Relaxed structures from a DFT study of Sb on S's site in CdS (F-43m)

They can include metastable forms and reference structures, such as a clean host or a free molecule. Learned potentials proposed many of the starting structures, and made any amorphous part.

A periodic cell (Cd64S63Sb, charge +1, atomic moments summing to 1.1 μB), relaxed in r2SCAN:
128
Lattice="-11.755 0 11.755 0 11.755 11.755 -11.755 11.755 0" pbc="T T T"
Cd -8.828 8.827 0.02
Cd -2.98 5.907 2.947
Cd -11.736 8.827 2.928
Cd -5.861 8.794 2.958
Cd -0.219 3.157 3.145
Cd -8.638 11.714 3.132
S -4.406 4.394 4.408
S -7.341 7.33 4.414
S -10.266 10.262 4.436
S -13.246 13.188 4.433
Cd -2.963 2.941 5.904
Cd -5.874 5.867 5.88
Cd -14.691 8.821 5.875
Cd -8.796 8.79 5.9
Cd -2.933 8.792 5.876
Cd -11.727 11.739 5.903
Cd -5.819 11.711 5.937
Cd -8.796 14.69 5.923
Cd -11.76 17.656 5.914
S -7.347 4.395 7.35
S -10.301 7.35 7.344
S -4.406 7.33 7.349
S -13.225 10.287 7.347
S -16.163 13.201 7.348
S -13.222 16.151 7.348
S -7.34 10.267 7.365
S -10.281 13.223 7.357
Cd -5.852 2.941 8.794
Cd -8.806 5.908 8.776
Cd -17.636 8.821 8.82
Cd -11.757 8.826 8.82
Cd -5.877 8.793 8.825
Cd -0.015 8.793 8.8
Cd -14.685 11.75 8.829
Cd -3 11.714 8.755
Cd -8.808 11.752 8.825
Cd -11.752 14.692 8.83
Cd -5.886 14.706 8.822
Cd -14.694 17.624 8.818
Cd -8.816 17.642 8.838
S -10.323 4.443 10.239
S -7.351 7.327 10.296
S -13.232 7.355 10.281
S -16.168 10.289 10.289
S -10.284 10.283 10.287
S -4.417 10.27 10.287
S -19.08 13.189 10.264
S -13.221 13.22 10.291
S -7.346 13.227 10.286
S -16.164 16.151 10.29
S -10.285 16.162 10.29
S -13.226 19.09 10.285
Cd -8.622 3.156 11.53
Cd -0.201 11.712 11.542
Cd -2.952 8.797 11.743
Cd -5.886 11.753 11.747
Cd -2.99 14.697 11.735
Cd -11.76 5.919 11.752
Cd -14.693 8.827 11.754
Cd -8.812 8.824 11.75
Cd -17.613 11.74 11.786
Cd -11.751 11.753 11.76
Cd -14.682 14.692 11.76
Cd -8.818 14.692 11.758
Cd -11.754 17.628 11.757
Cd -5.9 17.644 11.754
Cd -17.598 17.654 11.754
S -13.267 4.438 13.192
S -16.169 7.351 13.211
S -10.287 7.352 13.225
S -19.084 10.27 13.249
S -13.225 10.284 13.227
S -7.347 10.284 13.223
Sb -22.041 13.195 13.225
S -16.156 13.223 13.231
S -10.286 13.221 13.226
S -4.416 13.223 13.22
S -13.221 16.162 13.227
S -7.35 16.162 13.225
S -16.158 19.105 13.239
S -10.286 19.099 13.226
S -13.232 22.035 13.207
S -19.076 16.177 13.251
Cd -8.817 5.914 14.694
Cd -11.762 8.824 14.699
Cd -5.882 8.826 14.696
Cd -2.963 11.744 14.668
Cd -14.687 11.753 14.703
Cd -8.821 11.754 14.69
Cd -17.593 14.69 14.715
Cd -11.753 14.692 14.693
Cd -5.89 14.694 14.691
Cd -14.673 17.641 14.696
Cd -8.817 17.629 14.694
S -13.217 7.326 16.158
S -16.148 10.267 16.169
S -10.288 10.283 16.163
S -13.226 13.227 16.165
S -7.35 13.22 16.16
S -22.012 16.182 16.197
S -16.152 16.188 16.164
S -10.286 16.162 16.161
S -19.099 19.105 16.166
S -13.214 19.127 16.15
S -16.161 22.042 16.161
S -18.994 13.255 16.274
Cd -8.815 8.825 17.627
Cd -11.764 11.752 17.624
Cd -5.887 11.751 17.622
Cd -14.69 14.707 17.624
Cd -8.819 14.694 17.621
Cd -17.628 17.643 17.638
Cd -11.756 17.645 17.611
S -13.226 10.269 19.092
S -10.291 13.224 19.093
S -16.165 13.255 19.101
S -19.1 16.188 19.116
S -13.232 16.191 19.082
S -22.026 19.104 19.106
S -16.165 19.117 19.101
S -19.103 22.041 19.102
Cd -8.84 11.743 20.544
Cd -11.776 14.699 20.517
Cd -14.701 17.644 20.565
S -13.338 13.269 21.926
S -16.181 16.19 22.036
S -22.055 22.028 22.025
S -19.115 19.127 22.053

A periodic cell (Cd64S63Sb, charge +3), relaxed in r2SCAN:
128
Lattice="-11.755 0 11.755 0 11.755 11.755 -11.755 11.755 0" pbc="T T T"
Cd -5.904 8.769 2.901
Cd -3.206 6.09 3.215
Cd -8.516 11.435 3.254
Cd -12.008 15.086 3.657
S -4.419 4.306 4.414
S -7.363 7.31 4.397
S -10.333 10.257 4.421
S -13.255 13.164 4.474
Cd -2.981 8.78 5.84
Cd -5.921 11.724 5.832
Cd -5.917 5.812 5.863
Cd -14.68 8.823 5.873
Cd -8.854 8.751 5.883
Cd -11.734 11.738 5.964
Cd -14.722 14.656 5.979
Cd -8.764 14.694 5.998
Cd -11.724 17.759 6.067
S -7.353 4.294 7.343
S -4.444 7.293 7.306
S -7.38 10.25 7.309
S -13.214 16.159 7.348
S -10.319 7.281 7.379
S -13.204 10.249 7.375
S -16.15 13.156 7.383
S -10.27 13.221 7.373
Cd -8.609 5.996 8.635
Cd -3.133 11.617 8.61
Cd -2.945 5.883 8.806
Cd -17.625 8.822 8.818
Cd -5.907 8.779 8.776
Cd -8.796 11.733 8.827
Cd -17.568 14.645 8.816
Cd -11.75 14.694 8.841
Cd -5.874 14.686 8.82
Cd -8.793 17.643 8.848
Cd -11.748 8.806 8.855
Cd -0.025 8.865 8.853
Cd -14.656 11.714 8.857
S -13.22 7.285 10.292
S -7.344 7.302 10.326
S -16.136 10.245 10.31
S -4.461 10.233 10.254
S -10.277 10.271 10.293
S -19.072 13.166 10.293
S -13.216 13.218 10.293
S -7.345 13.217 10.275
S -16.163 16.158 10.289
S -10.278 16.166 10.278
S -13.232 19.102 10.271
S -10.369 4.01 10.472
Cd -3.052 14.547 11.604
Cd -19.796 15.096 11.596
Cd -11.707 5.94 11.724
Cd -2.857 8.91 11.715
Cd -5.907 11.722 11.725
Cd -8.836 14.673 11.736
Cd -11.771 17.617 11.732
Cd -5.929 17.605 11.736
Cd -8.881 20.555 11.719
Cd -14.65 8.805 11.765
Cd -8.81 8.835 11.763
Cd -17.55 11.729 11.777
Cd -11.745 11.756 11.758
Cd -14.671 14.697 11.756
Cd -17.399 17.807 11.762
Sb -10.831 2.584 12.518
S -12.878 3.943 13.051
S -16.157 7.305 13.189
S -10.277 7.321 13.22
S -19.112 10.267 13.175
S -13.215 10.274 13.227
S -7.342 10.267 13.229
S -16.14 13.219 13.231
S -10.284 13.212 13.223
S -4.437 13.201 13.202
S -13.225 16.163 13.223
S -7.372 16.15 13.209
S -10.303 19.092 13.202
S -13.153 22.159 13.171
S -16.028 19.235 13.269
S -18.839 16.399 13.374
Cd -2.963 11.747 14.64
Cd -5.934 14.659 14.641
Cd -11.779 20.579 14.608
Cd -8.78 5.979 14.734
Cd -11.743 8.831 14.679
Cd -14.687 11.732 14.705
Cd -8.823 11.743 14.679
Cd -17.497 14.696 14.75
Cd -11.775 14.668 14.672
Cd -8.846 17.617 14.665
Cd -14.646 17.654 14.699
Cd -17.602 20.611 14.712
S -16.202 10.248 16.121
S -10.273 10.258 16.15
S -7.345 13.199 16.15
S -19.122 13.296 16.134
S -10.3 16.145 16.133
S -13.192 19.149 16.149
S -13.173 7.304 16.161
S -13.236 13.209 16.158
S -16.112 16.213 16.193
S -19.06 19.159 16.198
S -16.125 22.071 16.173
S -21.918 16.328 16.351
Cd -11.787 11.701 17.584
Cd -5.878 11.75 17.619
Cd -14.69 14.683 17.624
Cd -8.86 14.651 17.563
Cd -11.766 17.619 17.566
Cd -17.61 17.66 17.641
Cd -20.538 20.62 17.654
S -13.251 10.22 19.039
S -16.253 13.239 19.007
S -10.302 13.179 19.044
S -19.06 16.203 19.132
S -13.234 16.192 19.067
S -16.149 19.13 19.105
S -19.079 22.075 19.134
S -21.98 19.198 19.192
Cd -11.889 14.564 20.401
Cd -8.866 11.745 20.536
Cd -14.721 17.623 20.538
S -13.46 13.153 21.765
S -16.17 16.18 22.038
S -19.095 19.133 22.057
S -22.072 22.104 22.066
Cd -11.894 11.886 23.301

A periodic cell (Cd64S63Sb, atomic moments summing to 0.6 μB), relaxed in r2SCAN:
128
Lattice="-11.755 0 11.755 0 11.755 11.755 -11.755 11.755 0" pbc="T T T"
Cd -8.817 8.819 0.002
Cd -2.921 0.005 2.921
Cd -11.756 8.819 2.935
Cd -2.978 5.914 2.953
Cd -5.853 8.786 2.956
Cd -8.733 11.651 3.04
S -4.404 4.396 4.411
S -7.337 7.325 4.417
S -13.195 13.247 4.383
S -10.286 10.217 4.466
Cd -5.872 5.864 5.883
Cd -0.016 5.918 5.923
Cd -14.691 8.82 5.876
Cd -8.796 8.782 5.906
Cd -2.94 8.811 5.878
Cd -5.844 11.735 5.912
Cd -11.739 11.758 5.865
Cd -14.693 14.683 5.878
Cd -8.794 14.673 5.885
S -10.308 7.348 7.346
S -4.408 7.338 7.348
S -13.227 10.303 7.338
S -16.163 13.222 7.349
S -10.285 13.223 7.348
S -13.227 16.152 7.347
S -7.344 4.397 7.351
S -7.343 10.275 7.359
Cd -8.831 0.005 8.832
Cd -14.696 5.88 8.814
Cd -8.801 5.917 8.774
Cd -17.634 8.82 8.819
Cd -11.763 8.833 8.811
Cd -5.877 8.811 8.818
Cd -0.021 8.783 8.789
Cd -2.974 11.736 8.782
Cd -14.691 11.757 8.822
Cd -8.816 11.756 8.817
Cd -17.636 14.683 8.82
Cd -11.749 14.693 8.819
Cd -5.877 14.698 8.82
Cd -14.701 17.619 8.813
Cd -8.807 17.628 8.822
S -10.324 4.483 10.212
S -7.347 7.345 10.289
S -13.238 7.368 10.275
S -16.176 10.304 10.287
S -10.286 10.285 10.287
S -4.418 10.276 10.284
S -19.132 13.248 10.317
S -13.223 13.225 10.289
S -7.346 13.221 10.287
S -16.167 16.151 10.287
S -10.284 16.16 10.288
S -13.233 19.08 10.279
Cd -8.74 3.188 11.669
Cd -11.767 5.91 11.747
Cd -5.838 5.913 11.745
Cd -14.702 8.834 11.749
Cd -2.964 8.786 11.738
Cd -0.086 11.654 11.651
Cd -2.939 14.676 11.738
Cd -5.88 17.629 11.748
Cd -8.817 8.822 11.757
Cd -17.649 11.759 11.774
Cd -11.754 11.757 11.757
Cd -5.876 11.757 11.755
Cd -14.692 14.693 11.762
Cd -8.815 14.693 11.755
Cd -11.752 17.633 11.758
S -13.289 4.474 13.195
S -16.165 7.348 13.205
S -10.285 7.346 13.227
S -19.054 10.227 13.232
S -13.224 10.286 13.226
S -7.346 10.286 13.226
Sb -22.044 13.207 13.226
S -16.165 13.223 13.226
S -10.285 13.223 13.226
S -4.406 13.224 13.225
S -13.223 16.161 13.226
S -7.347 16.161 13.225
S -16.16 19.104 13.247
S -10.286 19.1 13.225
S -13.272 21.983 13.217
S -19.035 16.231 13.262
Cd -8.804 5.912 14.709
Cd -11.755 8.822 14.695
Cd -5.868 8.835 14.702
Cd -14.695 11.757 14.695
Cd -8.816 11.758 14.694
Cd -17.63 14.674 14.714
Cd -11.756 14.693 14.695
Cd -5.879 14.694 14.689
Cd -14.69 17.628 14.702
Cd -8.819 17.634 14.691
Cd -11.829 3.187 14.79
S -13.224 7.345 16.164
S -16.154 10.276 16.166
S -10.284 10.286 16.165
S -19.044 13.206 16.223
S -13.224 13.221 16.164
S -7.347 13.226 16.163
S -22 16.239 16.244
S -16.162 16.163 16.167
S -10.286 16.161 16.163
S -19.086 19.126 16.179
S -13.226 19.1 16.165
S -16.148 22.06 16.165
Cd -8.808 8.835 17.642
Cd -11.755 11.757 17.634
Cd -5.879 11.757 17.629
Cd -14.693 14.698 17.632
Cd -8.821 14.694 17.631
Cd -17.628 17.635 17.637
Cd -11.763 17.629 17.628
S -13.228 10.276 19.092
S -16.164 13.238 19.102
S -10.285 13.223 19.104
S -19.096 16.164 19.106
S -13.228 16.164 19.1
S -22.017 19.104 19.107
S -16.162 19.109 19.103
S -19.098 22.059 19.115
Cd -11.775 14.675 20.567
S -13.284 13.209 21.981
S -16.162 16.164 22.04
S -19.099 19.1 22.041
S -22.041 21.973 21.984

A periodic cell (Cd64S63Sb, charge +2, atomic moments summing to 0.5 μB), relaxed in r2SCAN:
128
Lattice="-11.755 0 11.755 0 11.755 11.755 -11.755 11.755 0" pbc="T T T"
Cd -8.742 11.693 3.213
Cd -3.24 6.167 3.258
Cd -11.566 14.57 3.787
S -4.406 4.328 4.41
S -7.35 7.335 4.375
S -10.379 10.279 4.416
S -13.319 13.081 4.612
Cd -8.825 8.809 5.834
Cd -5.902 5.85 5.855
Cd -14.691 8.79 5.907
Cd -14.741 14.687 5.997
Cd -11.777 17.693 6.025
Cd -11.784 11.636 6.074
Cd -8.69 14.721 6.097
S -7.332 4.364 7.301
S -4.398 7.315 7.287
S -10.315 7.367 7.291
S -7.358 10.269 7.306
S -16.18 13.161 7.395
S -10.263 13.194 7.381
S -13.223 16.144 7.392
S -13.256 10.178 7.482
Cd -3.062 11.659 8.646
Cd -8.765 5.944 8.669
Cd -5.866 2.933 8.798
Cd -14.672 5.854 8.83
Cd -2.968 5.88 8.821
Cd -17.618 8.797 8.843
Cd -5.88 8.782 8.752
Cd -0.028 8.787 8.796
Cd -8.784 11.715 8.849
Cd -11.729 8.724 8.91
Cd -14.711 11.721 8.889
Cd -11.736 14.668 8.854
Cd -5.786 14.664 8.912
Cd -8.793 17.652 8.891
S -10.268 4.423 10.058
S -7.342 7.325 10.242
S -4.427 10.243 10.238
S -19.086 13.164 10.24
S -10.264 10.248 10.309
S -13.211 13.199 10.304
S -7.317 13.194 10.305
S -16.174 16.145 10.282
S -10.268 16.142 10.301
S -13.234 19.085 10.276
S -13.193 7.226 10.387
S -16.172 10.241 10.353
Cd -8.601 3.178 11.429
Cd -11.634 5.757 11.725
Cd -5.849 5.91 11.728
Cd -2.965 8.794 11.724
Cd -14.674 14.696 11.743
Cd -11.766 17.606 11.737
Cd -14.646 8.789 11.768
Cd -8.786 8.778 11.753
Cd -11.732 11.736 11.765
Cd -5.856 11.709 11.751
Cd -17.613 11.762 11.777
Cd -8.807 14.659 11.761
Cd -5.867 17.583 11.763
Cd -8.844 20.556 11.767
Sb -22.534 13.67 12.991
S -12.556 3.695 13.1
S -10.273 7.279 13.209
S -16.201 7.371 13.222
S -7.319 10.24 13.221
S -13.207 10.266 13.231
S -19.22 10.389 13.232
S -16.148 13.222 13.219
S -10.266 13.194 13.234
S -4.359 13.196 13.2
S -7.341 16.136 13.224
S -19.101 16.173 13.198
S -13.222 16.153 13.223
S -16.159 19.099 13.22
S -10.296 19.079 13.211
S -13.225 22.054 13.159
Cd -11.714 8.806 14.649
Cd -5.879 14.641 14.639
Cd -11.791 20.545 14.628
Cd -17.717 8.883 14.656
Cd -14.68 11.747 14.683
Cd -8.792 11.714 14.676
Cd -17.592 14.718 14.654
Cd -11.749 14.676 14.676
Cd -20.54 17.648 14.702
Cd -14.688 17.628 14.684
Cd -8.824 17.608 14.672
Cd -17.612 20.557 14.714
Cd -14.695 23.474 14.678
S -10.252 10.231 16.142
S -16.175 10.27 16.13
S -13.22 13.208 16.148
S -7.308 13.178 16.135
S -10.281 16.146 16.144
S -16.173 16.175 16.15
S -13.235 19.118 16.139
S -13.168 7.325 16.163
S -19.097 13.318 16.189
S -19.068 19.08 16.181
S -16.132 22.015 16.172
S -21.873 16.305 16.427
Cd -14.688 8.818 17.601
Cd -17.648 11.739 17.595
Cd -11.741 11.717 17.566
Cd -14.699 14.688 17.59
Cd -8.794 14.662 17.56
Cd -11.763 17.63 17.576
Cd -20.543 20.551 17.637
Cd -17.619 23.475 17.626
Cd -17.608 17.627 17.664
S -13.208 10.246 19.044
S -16.216 13.242 19.035
S -10.256 13.18 19.02
S -13.247 16.18 19.04
S -16.144 19.082 19.146
S -19.067 22.003 19.102
S -21.991 19.12 19.161
S -18.993 16.201 19.25
Cd -11.765 14.659 20.401
Cd -8.82 11.724 20.496
S -13.322 13.176 21.759
S -22.015 21.994 21.976
S -16.058 16.135 22.137
S -19.07 19.111 22.108
Cd -11.955 11.626 23.162
Cd -14.594 14.55 23.452

A periodic cell (Cd64S63Sb, charge +5), relaxed in r2SCAN:
128
Lattice="-11.755 0 11.755 0 11.755 11.755 -11.755 11.755 0" pbc="T T T"
Cd -8.784 5.871 2.951
Cd -5.84 8.775 2.966
Cd -3.244 6.186 3.266
Cd -8.431 11.373 3.301
Cd -0.381 3.328 3.62
S -4.384 4.335 4.433
S -7.318 7.32 4.447
S -10.303 10.248 4.435
S -13.279 13.138 4.475
Cd -5.856 5.834 5.907
Cd -14.678 8.807 5.885
Cd -8.81 8.783 5.911
Cd -2.898 8.791 5.903
Cd -5.847 11.748 5.907
Cd -11.711 11.737 5.957
Cd -14.713 14.661 6
Cd -8.79 14.652 5.959
Cd -11.716 17.653 6.003
S -13.21 10.269 7.341
S -7.317 4.32 7.37
S -10.32 7.321 7.361
S -4.383 7.318 7.36
S -7.316 10.253 7.358
S -16.131 13.134 7.355
S -10.264 13.206 7.375
S -13.193 16.133 7.366
Cd -8.48 6.174 8.505
Cd -3.238 11.414 8.497
Cd -17.614 8.802 8.815
Cd -5.852 8.789 8.83
Cd -11.734 8.874 8.815
Cd -8.789 11.73 8.821
Cd -17.491 14.649 8.782
Cd -5.93 14.677 8.815
Cd -14.667 17.609 8.829
Cd -11.706 20.432 8.783
Cd -14.635 11.725 8.851
Cd -11.727 14.669 8.86
Cd -8.781 17.578 8.855
S -13.259 7.382 10.23
S -19.014 13.13 10.221
S -7.308 7.317 10.347
S -4.38 10.244 10.344
S -16.146 10.263 10.273
S -10.266 10.283 10.286
S -13.195 13.201 10.298
S -7.344 13.207 10.285
S -16.133 16.134 10.301
S -10.261 16.135 10.298
S -13.194 19.072 10.302
S -10.418 4.194 10.481
Cd -8.106 3.329 11.357
Cd -0.384 11.049 11.358
Cd -11.743 6.211 11.74
Cd -8.781 8.879 11.74
Cd -5.936 11.725 11.739
Cd -3.269 14.692 11.743
Cd -14.676 8.872 11.756
Cd -17.526 11.723 11.782
Cd -11.726 11.757 11.767
Cd -14.634 14.672 11.764
Cd -8.814 14.669 11.768
Cd -11.727 17.578 11.766
Cd -5.928 17.622 11.756
Cd -17.486 17.663 11.782
Cd -14.716 20.432 11.785
Cd -8.777 20.475 11.784
Sb -11.412 2.599 12.07
S -13.002 4.19 13.062
S -16.146 7.331 13.181
S -19.051 10.24 13.194
S -13.211 10.283 13.227
S -7.322 10.264 13.241
S -16.121 13.207 13.229
S -10.259 13.199 13.23
S -4.466 13.181 13.25
S -13.202 16.143 13.232
S -7.344 16.153 13.225
S -10.265 19.064 13.228
S -10.237 7.405 13.251
S -19.016 16.228 13.304
S -16.138 19.081 13.311
S -13.283 21.958 13.307
Cd -8.789 5.963 14.709
Cd -11.751 8.875 14.703
Cd -14.684 11.725 14.707
Cd -8.801 11.744 14.687
Cd -3.02 11.734 14.709
Cd -17.54 14.657 14.701
Cd -11.727 14.671 14.667
Cd -5.936 14.696 14.702
Cd -14.643 17.585 14.722
Cd -11.713 20.478 14.708
Cd -17.63 20.573 14.725
S -13.21 13.207 16.143
S -10.267 16.152 16.143
S -13.146 7.319 16.187
S -16.139 10.254 16.199
S -10.248 10.259 16.164
S -19.064 13.246 16.185
S -7.322 13.192 16.163
S -21.946 16.221 16.233
S -16.159 16.157 16.169
S -19.072 19.093 16.182
S -13.216 19.097 16.173
S -16.152 22.015 16.181
Cd -11.749 11.727 17.547
Cd -8.788 14.691 17.548
Cd -14.683 14.674 17.557
Cd -17.618 17.619 17.639
Cd -11.733 17.622 17.561
Cd -20.532 20.57 17.626
Cd -17.629 23.479 17.624
S -10.241 13.178 19.026
S -13.267 16.203 19.047
S -13.138 10.25 19.121
S -16.141 13.257 19.112
S -19.083 16.152 19.098
S -21.945 19.071 19.113
S -16.169 19.11 19.079
S -19.072 22.014 19.098
Cd -11.75 14.693 20.219
Cd -8.787 11.733 20.484
Cd -14.721 17.669 20.523
S -16.196 16.203 21.983
S -19.078 19.09 22.029
S -21.943 21.955 21.975
S -13.009 13.36 22.241

A periodic cell (Cd64S63Sb, charge +4, atomic moments summing to 0.5 μB), relaxed in r2SCAN:
128
Lattice="-11.755 0 11.755 0 11.755 11.755 -11.755 11.755 0" pbc="T T T"
Cd -8.804 5.872 2.93
Cd -5.864 8.762 2.911
Cd -3.234 6.169 3.261
Cd -8.437 11.387 3.294
Cd -0.332 3.333 3.65
S -4.385 4.32 4.419
S -7.329 7.316 4.42
S -10.3 10.25 4.433
S -13.263 13.141 4.473
Cd -5.877 5.815 5.882
Cd -14.675 8.816 5.88
Cd -8.831 8.75 5.91
Cd -2.94 8.807 5.896
Cd -5.862 11.73 5.886
Cd -11.707 11.736 5.958
Cd -14.704 14.661 5.985
Cd -8.775 14.679 5.969
Cd -11.719 17.716 6.04
S -4.406 7.298 7.337
S -7.346 10.249 7.337
S -7.326 4.306 7.351
S -10.318 7.296 7.379
S -13.202 10.264 7.354
S -16.122 13.142 7.361
S -10.263 13.221 7.374
S -13.196 16.146 7.361
Cd -8.491 6.126 8.55
Cd -3.074 11.655 8.655
Cd -17.621 8.813 8.815
Cd -11.744 8.848 8.844
Cd -5.847 8.808 8.807
Cd -8.78 11.739 8.824
Cd -17.498 14.656 8.778
Cd -5.899 14.691 8.813
Cd -14.674 17.627 8.828
Cd -11.748 20.544 8.805
Cd -14.635 11.719 8.855
Cd -11.731 14.682 8.853
Cd -8.79 17.612 8.855
S -13.248 7.331 10.249
S -19.021 13.142 10.223
S -7.302 7.33 10.348
S -16.14 10.26 10.282
S -10.27 10.289 10.29
S -4.395 10.261 10.294
S -13.202 13.215 10.296
S -7.335 13.218 10.287
S -16.143 16.148 10.305
S -10.269 16.153 10.294
S -13.202 19.096 10.289
S -10.373 4.098 10.481
Cd -0.34 11.474 11.374
Cd -19.765 15.108 11.417
Cd -3.125 14.578 11.62
Cd -11.727 6.088 11.72
Cd -5.898 11.729 11.735
Cd -5.928 17.607 11.743
Cd -8.834 20.519 11.748
Cd -14.664 20.558 11.749
Cd -14.654 8.851 11.752
Cd -8.786 8.88 11.753
Cd -17.534 11.734 11.773
Cd -11.729 11.769 11.768
Cd -14.643 14.685 11.767
Cd -8.819 14.674 11.753
Cd -11.746 17.605 11.751
Cd -17.43 17.744 11.79
Sb -11.048 2.629 12.333
S -12.922 4.047 13.042
S -16.138 7.314 13.17
S -10.264 7.382 13.224
S -19.076 10.253 13.173
S -13.213 10.293 13.224
S -7.317 10.278 13.242
S -16.131 13.223 13.227
S -10.262 13.212 13.232
S -4.428 13.202 13.222
S -13.208 16.16 13.227
S -7.353 16.151 13.219
S -10.278 19.077 13.214
S -13.196 22.065 13.241
S -18.943 16.311 13.332
S -16.068 19.168 13.3
Cd -8.801 5.982 14.707
Cd -11.749 8.872 14.693
Cd -14.69 11.736 14.712
Cd -2.984 11.738 14.667
Cd -8.798 11.753 14.687
Cd -17.517 14.687 14.728
Cd -11.748 14.674 14.668
Cd -5.916 14.679 14.661
Cd -14.63 17.624 14.719
Cd -11.726 20.533 14.662
Cd -17.611 20.599 14.728
S -13.219 13.218 16.149
S -10.277 16.152 16.131
S -13.155 7.329 16.184
S -16.173 10.244 16.15
S -10.253 10.272 16.157
S -7.316 13.203 16.156
S -19.081 13.272 16.166
S -16.134 16.2 16.178
S -19.072 19.128 16.179
S -13.194 19.133 16.162
S -16.13 22.048 16.178
S -21.936 16.281 16.284
Cd -8.824 14.671 17.545
Cd -11.764 11.723 17.57
Cd -14.682 14.692 17.592
Cd -17.62 17.649 17.637
Cd -11.745 17.615 17.559
Cd -20.533 20.598 17.634
Cd -17.624 23.494 17.622
S -10.265 13.193 19.032
S -13.199 10.258 19.084
S -16.194 13.257 19.054
S -19.077 16.188 19.112
S -13.236 16.203 19.058
S -16.162 19.126 19.087
S -19.071 22.045 19.108
S -21.959 19.143 19.155
Cd -11.847 14.596 20.327
Cd -8.826 11.743 20.495
Cd -14.734 17.635 20.519
S -13.349 13.216 21.865
S -16.18 16.191 22.016
S -19.087 19.113 22.042
S -22 22.046 22.021

A periodic cell (Cd64S63Sb, charge +3), relaxed in r2SCAN:
128
Lattice="-11.755 0 11.755 0 11.755 11.755 -11.755 11.755 0" pbc="T T T"
Cd -8.844 8.807 0.058
Sb -11.389 12.296 1.958
Cd -8.768 5.82 2.969
Cd -5.906 8.829 2.964
Cd -11.653 8.588 3.123
Cd -8.893 11.475 3.111
S -12.733 13.012 3.947
S -4.365 4.388 4.353
S -7.287 7.279 4.432
S -10.219 9.984 4.656
Cd -5.982 11.718 5.791
Cd -8.792 2.935 5.883
Cd -5.835 5.841 5.907
Cd -11.732 5.858 5.882
Cd -14.698 8.787 5.926
Cd -2.953 8.807 5.868
Cd -8.813 14.654 5.896
Cd -11.612 11.617 5.96
Cd -8.663 8.6 6.093
Cd -3.158 3.24 6.17
S -13.238 10.298 7.342
S -16.107 13.186 7.344
S -7.3 4.36 7.386
S -4.351 7.301 7.372
S -7.284 10.25 7.41
S -10.273 13.204 7.358
S -13.117 16.183 7.365
S -10.297 7.244 7.451
Cd -17.654 8.835 8.831
Cd -11.754 8.828 8.812
Cd -8.792 11.727 8.832
Cd -17.563 14.657 8.843
Cd -5.938 14.716 8.78
Cd -8.829 17.632 8.815
Cd -8.773 5.829 8.869
Cd -5.818 8.767 8.855
Cd -14.651 11.74 8.876
Cd -11.717 14.648 8.87
Cd -14.62 17.644 8.87
S -13.268 7.374 10.249
S -10.351 4.361 10.312
S -7.304 7.31 10.327
S -16.182 10.302 10.284
S -10.283 10.279 10.283
S -4.358 10.307 10.297
S -19.068 13.179 10.3
S -13.206 13.216 10.314
S -7.341 13.221 10.277
S -10.262 16.148 10.287
S -16.114 16.16 10.303
S -13.109 19.107 10.302
Cd -8.443 3.288 11.452
Cd -2.908 8.773 11.633
Cd -11.757 5.989 11.705
Cd -14.7 8.847 11.746
Cd -8.792 8.834 11.734
Cd -5.906 11.749 11.731
Cd -3.09 14.745 11.726
Cd -5.964 17.673 11.728
Cd -17.593 11.731 11.819
Cd -11.733 11.742 11.775
Cd -14.667 14.676 11.784
Cd -8.806 14.675 11.761
Cd -11.712 17.571 11.793
Cd -17.5 17.697 11.797
S -13.369 4.547 13.107
S -16.247 7.41 13.167
S -10.289 7.377 13.206
S -19.137 10.292 13.242
S -13.23 10.285 13.221
S -7.334 10.289 13.22
S -16.146 13.215 13.243
S -10.276 13.22 13.226
S -4.395 13.192 13.215
S -13.207 16.142 13.24
S -7.322 16.135 13.22
S -19.033 16.222 13.266
S -10.248 19.041 13.254
S -16.043 19.193 13.251
S -12.91 22.068 13.352
Cd -3.027 11.671 14.632
Cd -14.801 6.037 14.66
Cd -8.784 5.99 14.665
Cd -11.758 8.847 14.688
Cd -5.856 8.859 14.683
Cd -14.68 11.74 14.708
Cd -8.82 11.753 14.682
Cd -17.644 14.619 14.708
Cd -11.737 14.672 14.708
Cd -5.894 14.657 14.682
Cd -14.698 17.57 14.694
Cd -12.111 3.637 14.962
S -13.228 7.347 16.144
S -19.235 13.176 16.08
S -16.227 16.156 16.128
S -19.063 19.147 16.147
S -16.172 10.277 16.163
S -10.286 10.294 16.156
S -13.233 13.225 16.165
S -7.343 13.215 16.159
S -10.271 16.141 16.179
S -21.972 16.262 16.206
S -13.288 19.031 16.215
S -16.121 22.043 16.188
Cd -8.779 8.866 17.599
Cd -11.765 11.759 17.606
Cd -5.874 11.772 17.607
Cd -14.735 14.7 17.579
Cd -17.644 17.639 17.622
Cd -11.719 6.01 17.669
S -16.32 13.268 18.961
S -13.31 16.21 19.041
S -13.237 10.287 19.086
S -10.298 13.227 19.095
S -19.148 16.184 19.063
S -16.218 19.118 19.106
S -21.987 19.169 19.108
S -19.076 22.072 19.089
Cd -14.908 11.726 20.322
Cd -11.783 14.783 20.412
Cd -11.734 8.847 20.526
Cd -8.795 11.78 20.511
Cd -14.748 17.651 20.562
S -13.563 13.436 21.703
S -16.263 16.211 22.005
S -19.174 19.155 22.028
S -22.037 22.096 22.046
Cd -12.055 11.881 22.715
